Relaxed structures: AgTlSe2

In AgTlSe2, a fraction x of the Se atoms was replaced by Te. Every composition used one cell of 12 atoms with 6 of these sites, and the atoms and the lattice relaxed.

AgTlSe2 (C2/m), relaxed in r2SCAN (our DFT code):
{"group": "C2/m", "cell": {"a": 7.043, "b": 4.056, "c": 6.957, "beta": 109.79}, "sites": [["Ag", "2a", 0, 0, 0], ["Se", "4i", 0.2379, 0.5, 0.2319], ["Tl", "2d", 0, 0.5, 0.5]]}

AgTlSe2 (C2/m), relaxed in PBEsol (our DFT code):
{"group": "C2/m", "cell": {"a": 6.955, "b": 4.019, "c": 6.853, "beta": 109.6}, "sites": [["Ag", "2a", 0, 0, 0], ["Se", "4i", 0.2398, 0.5, 0.2208], ["Tl", "2d", 0, 0.5, 0.5]]}

AgTlSe2 (C2/m), relaxed in GAM (VASP) (doubtful: this method may have relaxed the cell to another structure than the given one):
{"group": "C2/m", "cell": {"a": 7.381, "b": 4.273, "c": 7.341, "beta": 108.98}, "sites": [["Ag", "2a", 0, 0, 0], ["Se", "4i", 0.2106, 0.5, 0.2452], ["Tl", "2d", 0, 0.5, 0.5]]}

AgTlSe2 (C2/m), relaxed in HSE06 (our DFT code) (doubtful: this method may have relaxed the cell to another structure than the given one):
{"group": "C2/m", "cell": {"a": 6.991, "b": 4.119, "c": 6.999, "beta": 108.29}, "sites": [["Ag", "2a", 0, 0, 0], ["Se", "4i", 0.2155, 0.5, 0.2481], ["Tl", "2d", 0, 0.5, 0.5]]}

Ag3Tl3TeSe5 (Cm), relaxed in PBEsol (our DFT code):
{"group": "Cm", "cell": {"a": 7.031, "b": 12.176, "c": 6.948, "beta": 109.72}, "sites": [["Ag", "2a", 0.3443, 0, 0.995], ["Ag", "4b", 0.3259, 0.3276, 0.9966], ["Se", "2a", 0.0953, 0.5, 0.7806], ["Se", "4b", 0.0733, 0.3331, 0.2214], ["Se", "4b", 0.0921, 0.166, 0.7798], ["Te", "2a", 0.0726, 0, 0.2113], ["Tl", "2a", 0.3229, 0.5, 0.5018], ["Tl", "4b", 0.3412, 0.1721, 0.5078]]}

Ag3Tl3Te4Se2 (C2/m), relaxed in PBEsol (our DFT code):
{"group": "C2/m", "cell": {"a": 7.267, "b": 12.485, "c": 7.216, "beta": 109.99}, "sites": [["Ag", "2a", 0, 0, 0], ["Ag", "4g", 0, 0.3441, 0], ["Se", "4i", 0.2355, 0.5, 0.2231], ["Te", "8j", 0.2375, 0.1674, 0.2131], ["Tl", "2d", 0, 0.5, 0.5], ["Tl", "4h", 0, 0.1535, 0.5]]}

Ag3Tl3Te4Se2 (C2/m), relaxed in HSE06 (our DFT code):
{"group": "C2/m", "cell": {"a": 7.366, "b": 12.72, "c": 7.286, "beta": 111.04}, "sites": [["Ag", "2a", 0, 0, 0], ["Ag", "4g", 0, 0.3464, 0], ["Se", "4i", 0.2335, 0.5, 0.2476], ["Te", "8j", 0.2379, 0.1638, 0.2196], ["Tl", "2d", 0, 0.5, 0.5], ["Tl", "4h", 0, 0.153, 0.5]]}

Ag3Tl3Te5Se (Cm), relaxed in PBEsol (our DFT code):
{"group": "Cm", "cell": {"a": 7.293, "b": 12.591, "c": 7.314, "beta": 109.44}, "sites": [["Ag", "2a", 0.4909, 0.5, 0.0037], ["Ag", "4b", 0.0073, 0.3383, 0.0059], ["Se", "2a", 0.2393, 0.5, 0.2198], ["Te", "2a", 0.2611, 0, 0.7857], ["Te", "4b", 0.2397, 0.1661, 0.2146], ["Te", "4b", 0.2613, 0.332, 0.7862], ["Tl", "2a", 0.0125, 0.5, 0.4963], ["Tl", "4b", 0.4898, 0.3402, 0.4905]]}

Ag3Tl3Te5Se (Cm), relaxed in HSE06 (our DFT code):
{"group": "Cm", "cell": {"a": 7.442, "b": 12.807, "c": 7.294, "beta": 109.86}, "sites": [["Ag", "2a", 0.4894, 0.5, 0.0024], ["Ag", "4b", 0.0084, 0.3391, 0.0058], ["Se", "2a", 0.2383, 0.5, 0.2434], ["Te", "2a", 0.2712, 0, 0.7716], ["Te", "4b", 0.2347, 0.1652, 0.2202], ["Te", "4b", 0.2618, 0.3347, 0.7753], ["Tl", "2a", 0.0123, 0.5, 0.4972], ["Tl", "4b", 0.4895, 0.3402, 0.4914]]}

AgTlTe2 (C2/m), relaxed in r2SCAN (our DFT code):
{"group": "C2/m", "cell": {"a": 7.475, "b": 4.31, "c": 7.477, "beta": 109.5}, "sites": [["Ag", "2a", 0, 0, 0], ["Te", "4i", 0.2403, 0.5, 0.2185], ["Tl", "2d", 0, 0.5, 0.5]]}

AgTlTe2 (C2/m), relaxed in PBEsol (our DFT code):
{"group": "C2/m", "cell": {"a": 7.345, "b": 4.231, "c": 7.403, "beta": 109.3}, "sites": [["Ag", "2a", 0, 0, 0], ["Te", "4i", 0.239, 0.5, 0.2148], ["Tl", "2d", 0, 0.5, 0.5]]}

AgTlTe2 (C2/m), relaxed in HSE06 (our DFT code):
{"group": "C2/m", "cell": {"a": 7.483, "b": 4.322, "c": 7.351, "beta": 109.78}, "sites": [["Ag", "2a", 0, 0, 0], ["Te", "4i", 0.2414, 0.5, 0.2229], ["Tl", "2d", 0, 0.5, 0.5]]}
